Relaxed structures: InGaNSb

In InGaNSb, every Ga atom was replaced by B or Al. Each began in the structure of InGaNSb, and the atoms and the lattice relaxed within its symmetry.

InAlNSb (Cm), held on the lattice of InGaNSb, relaxed in PBE (VASP):
{"group": "Cm", "cell": {"a": 5.591, "b": 5.852, "c": 5.759, "beta": 118.16}, "sites": [["Al", "2a", 0.3928, 0, 0.6137], ["In", "2a", 0.1018, 0.5, 0.2204], ["N", "2a", 0.0334, 0, 0.5393], ["Sb", "2a", 0.4721, 0.5, 0.8766]]}
